Trigonal HfTiSnS6 from first principles

This crystal was modelled from HfTiSnS6 (R3; itself made from SnS2 by substitution) by rearranging the Ti and Hf atoms into a pattern of space group R-3.

Method
We optimised the atoms and lattice with plane-wave HSE06+D3 in VASP, keeping the symmetry. For comparison we relaxed it with r2SCAN+D3(BJ) (VASP).

Computing times, on virtual CPUs of a shared Intel Xeon server
Method | k-points | One run
HSE06+D3 (VASP) | 3×3×3 | 18 min on 16 CPUs
r2SCAN+D3(BJ) (VASP) | 4×4×4 | 4.8 min on 4 CPUs
TM (VASP) | 4×4×4 | 7.5 min on 2 CPUs
M11 (VASP) | 2×2×2 | 8.6 min on 8 CPUs
One run is the wall time to compute the 18-atom cell from scratch, at fixed geometry with those k-points, plus any analysis of its bands, orbitals and charges, which differs between methods. Semilocal runs correct the energies, forces and stresses of HSE06+D3 (VASP) for a coarse k-mesh, and a single run's time leaves them out.

The formation energy's elemental references include the S8 molecule. HSE06+D3 (VASP): In tests on layered crystals, this functional mostly had a layer's own lattice within 1%, but put the layers 2 to 3% too far apart. The HSE06+D3 k-mesh is coarse, which can put its gap about 0.05 eV off.

Structure
The crystal is trigonal (R-3). Its primitive cell in extended XYZ format, in Å:
18
Lattice="-6.1724 0 0 -3.0862 5.3454 0 0 -3.5636 -12.027" pbc="T T T"
S -4.197 -0.006 -4.581
S -0.996 -1.861 -10.597
S -1.975 0.006 -1.43
S -5.177 -1.703 -7.441
S -7.154 1.714 -4.581
S -4.063 0.068 -10.597
S -5.179 1.707 -1.43
S -1.972 -0.011 -7.441
S -4.079 3.638 -4.581
S -7.286 1.793 -10.597
S -8.276 3.632 -1.43
S -5.196 1.714 -7.441
Ti -6.172 0 -0.004
Ti -6.172 0 -6.007
Hf -6.172 3.564 -6.01
Hf -3.086 1.782 -0.002
Sn -3.086 1.782 -6.017
Sn -6.172 0 -12.021

Stability
At 0 K, the machine-learned potential MACE-MPA-0+D3(BJ) finds no imaginary vibration in a supercell of 72 atoms.

Properties
Property | HSE06+D3 | r2SCAN+D3(BJ)
Band gap (eV) | 1.34 | 0.61
Formation energy (eV/atom) | n/a | −1.285
Volume per atom (Å³) | 22.05 | 21.60

In HSE06+D3 the gap is indirect. M11 typically makes a semiconductor's gap 4.2 eV too wide. The hybrid M11 in the program VASP disagrees on the band gap, giving 6.44 eV. Rev-vdW-DF2 in the program Quantum ESPRESSO disagrees on the band gap, giving 0.25 eV.